CuZnO2 (R3m)

CuZnO2 was built from MgZnO2 (R3m; itself made from ZnO by substitution) by replacing Mg by Cu.

How was it computed?
PBEsol: plane-wave DFT (VASP), gave the structure
MACE-MPA-0: machine-learned potential, relaxed for itself

Computing times, on virtual CPUs of a shared server
Method | k-points | One run
PBEsol (VASP) | 14×14×14 | 2.8 min on 6 CPUs
MACE-MPA-0 | n/a | under 1 s on 1 CPU
One run is the wall time to compute the 8-atom cell from scratch, at fixed geometry with those k-points, plus any analysis of its bands, orbitals and charges, which differs between methods.

The density of states is a broadened average over interpolated bands, and can be 20% or more from the value at the Fermi level itself.

What does the calculation predict?
Method | Formation energy (eV/atom) | Volume per atom (Å³) | Bulk modulus (GPa) | Density of states at E_F (states/eV per atom)
PBEsol | −0.959 | 11.46 | n/a | 0.67
MACE-MPA-0 | −1.045 | 12.07 | 126 | n/a

It has no band gap in PBEsol, and the states at the Fermi level are mainly Cu d and O p.

What is known of its stability?
At 0 K, MACE-MPA-0 finds no imaginary vibration in a supercell of 32 atoms.

Where are the atoms?
The crystal is trigonal (R3m). Its primitive cell in extended XYZ format, in Å:
8
Lattice="1.5978 2.7676 0 1.5978 -2.7676 0 -1.5978 -0.9225 -10.3659" pbc="T T T"
O 1.598 -0.923 -0.669
O 1.598 0.923 -3.228
O 0 0 -5.767
O 1.598 -0.923 -8.413
Cu 1.598 -0.923 -2.652
Cu 0 -1.845 -5.185
Zn 0 0 -0.031
Zn 0 0 -7.744